Computed properties of BaAu2Sn (P63/mmc)

The starting structure is a calculated one from the Alexandria database (agm002357740).

We optimised the atoms and lattice with plane-wave r2SCAN in our DFT code, keeping the symmetry. We then ran TM (VASP) on the result. For comparison we relaxed it with PBEsol (our DFT code) and the machine-learned potential PET-OMat-S.

Computing times, on virtual CPUs of a shared AMD EPYC server
Method | k-points | One run
r2SCAN (our DFT code) | 10×10×4 | 79 s on 1 CPU
r2SCAN (VASP) | 10×10×4 | not given
PBEsol (our DFT code) | 10×10×4 | 55 s on 1 CPU
r2SCAN+SOC (our DFT code) | 10×10×4 | 1.7 min on 2 CPUs
TM (VASP) | 10×10×4 | not given
HSE06 (our DFT code) | 10×10×4 | 32 s on 16 CPUs
HISS (our DFT code) | 10×10×4 | 60 s on 16 CPUs
PET-OMat-S | n/a | under 1 s on 1 CPU
One run is the wall time to compute the 8-atom cell from scratch, at fixed geometry with those k-points, plus any analysis of its bands, orbitals and charges, which differs between methods.

TM is Tao and Mo's meta-GGA, which comes from an expansion of the density matrix. The density of states is a broadened average over interpolated bands, and can be 20% or more from the value at the Fermi level itself.

{"space_group": "P63/mmc (No. 194)", "abc_angstrom": [4.767, 4.767, 11.323], "angles": [90, 90, 120], "sites": [["Sn", "2a", 0, 0, 0], ["Ba", "2c", 0.3333, 0.6667, 0.25], ["Au", "4f", 0.6667, 0.3333, 0.064]]}

At 0 K, PBEsol finds no imaginary vibration at the zone centre.

Formation energy (eV/atom): r2SCAN gives −0.615, PBEsol gives −0.565, PET-OMat-S gives −0.581
Bulk modulus (GPa): PBEsol gives 52, PET-OMat-S gives 42
Density of states within 0.4 eV of E_F (states/eV per atom): r2SCAN gives 0.44, PBEsol gives 0.51, TM gives 0.50
Shear modulus (GPa): PBEsol gives 20, PET-OMat-S gives 15